Crystal record: Ti3Fe3B (Fd-3m)

The starting structure is that of V3Fe3C (Fd-3m), with V replaced by Ti, and C replaced by B.

VASP relaxed the atoms and the lattice in PBE, with PBE PAW potentials (B, Ti_pv, Fe_pv), a 520 eV cutoff, Gaussian smearing of 0.1 eV and 4×4×4 k-points along the computed cell's own vectors. The spins are collinear and spin–orbit coupling is left out, so no moment has an orbital part. An atom's moment is the part within a sphere round it, so the atoms' moments needn't add up to the cell's. In a test, such moments on V to Ni lay typically 0.2 to 0.4 μB from measured ordered moments. In a test, a search of spin orders like the one below ended with antiparallel spins for three in four known antiferromagnets, and with parallel ones for seven in eight ferromagnets.

Computing times, on virtual CPUs of a shared Intel Xeon server
Method | k-points | Work | Runs | Total CPU time
PBE (VASP) | 4×4×4 | 1 cell of 28 atoms, relaxed | 4 | 14 h
A total includes any relaxation, mostly from another method's geometry, and further runs for band edges, spin states, other properties or references, whose cells and meshes can differ.

The PBE formation energy is against the pure elements, each relaxed by the same method, and has no fitted corrections. In a test on known compounds, such values lay typically 0.05 eV per atom from measured enthalpies, and over 0.18 in one case of ten. It doesn't show whether the crystal is stable against other compounds.

The crystal is cubic, Fd-3m (No. 227, origin choice 1), with a = 11.347 Å. These and the sites are of the conventional cell, and the computed one has 28 atoms.

Element | Site | Position | Spin moment in PBE (μB)
B | 16c | 0.1250, 0.1250, 0.1250 | 0.07
Ti | 48f | 0, 0, 0.2027 | −0.38
Fe | 16d | 0.1250, 0.1250, 0.6250 | 1.67
Fe | 32e | 0.0789, 0.0789, 0.4211 | 1.93

Net spin moment of the 28-atom cell: PBE gives 16.11 μB
Formation energy: PBE gives −0.269 eV/atom
Volume: PBE gives 13.04 Å³ per atom

In PBE the state given has antiparallel spins that don't cancel, and no gap or one of under 0.1 eV. Its spins started with sizes of 3 μB on Fe. The crystal was first relaxed from a start with parallel spins, and two other patterns of signs were then tried at that geometry. The first state is the one given. The nearest other had no atom with a moment of 0.1 μB or more, with a net moment of 0.07 μB for this cell, and lay 106 meV per atom of Fe above it. An order that wasn't tried may lie lower. The relaxation kept the symmetry of the atoms and their starting spins. Any distortions of under 0.02 Å were then averaged out.